Cs2Rb2KNaAs2 (P3m1)

Cs2Rb2KNaAs2 was modelled from Rb4KNaSb2 (P-6m2) by replacing Sb by As, then replacing 50% of the Rb by Cs in an ordered pattern.

Method
Structure relaxed by HSE06 in the program VASP. Also run on that structure: MS1 (VASP). Relaxed separately: r2SCAN (VASP) and the machine-learned potential PET-OMat-S.

Computing times, on virtual CPUs of a shared Intel Xeon server
Method | k-points | One run
HSE06 (VASP) | 3×3×2 | 5.4 min on 8 CPUs
r2SCAN (VASP) | 8×8×4 | 5.2 min on 2 CPUs
MS1 (VASP) | 8×8×4 | 7.2 min on 1 CPU
LAK (VASP) | 8×8×4 | 14 min on 1 CPU
PET-OMat-S | n/a | under 1 s on 1 CPU
One run is the wall time to compute the 8-atom cell from scratch, at fixed geometry with those k-points, plus any analysis of its bands, orbitals and charges, which differs between methods. Semilocal runs correct the energies, forces and stresses of HSE06 (VASP) for a coarse k-mesh, and a single run's time leaves them out.

MS1 is a meta-GGA “made simple”, with one fitted parameter. MS1 typically makes a semiconductor's gap 0.6 eV too narrow. The HSE06 k-mesh is coarse, which can put its gap about 0.05 eV off.

Structure
The crystal is trigonal, P3m1 (No. 156), with a = 5.722 Å, c = 11.531 Å. Its sites are Na 1c (2/3, 1/3, 0.5040); K 1c (2/3, 1/3, 0.0002); Cs 1a (0, 0, 0.3361), 1b (1/3, 2/3, 0.8349); Rb 1a (0, 0, 0.6592), 1b (1/3, 2/3, 0.1625); As 1a (0, 0, 0.0023), 1b (1/3, 2/3, 0.5008).

Properties
Property | HSE06 | r2SCAN | PET-OMat-S | MS1
Band gap (eV) | 0.49 | 0.29 | n/a | 0.38
Formation energy (eV/atom) | −0.331 | −0.437 | −0.291 | n/a
Volume per atom (Å³) | 40.87 | 40.48 | 42.29 | n/a
Bulk modulus (GPa) | n/a | n/a | 11 | n/a

In HSE06 the conduction edge is mainly As s and Na s. Local-orbital LDA in the program SIESTA disagrees on the band gap, giving 0.00 eV. PBEsol in the program VASP disagrees on the band gap, giving 0.00 eV.

Stability
At 0 K, PET-OMat-S finds no imaginary vibration in a supercell of 32 atoms. Its HSE06 energy of mixing from Rb4KNaAs2 and Cs4KNaAs2 in the P-6m2 structure is +6 meV/atom.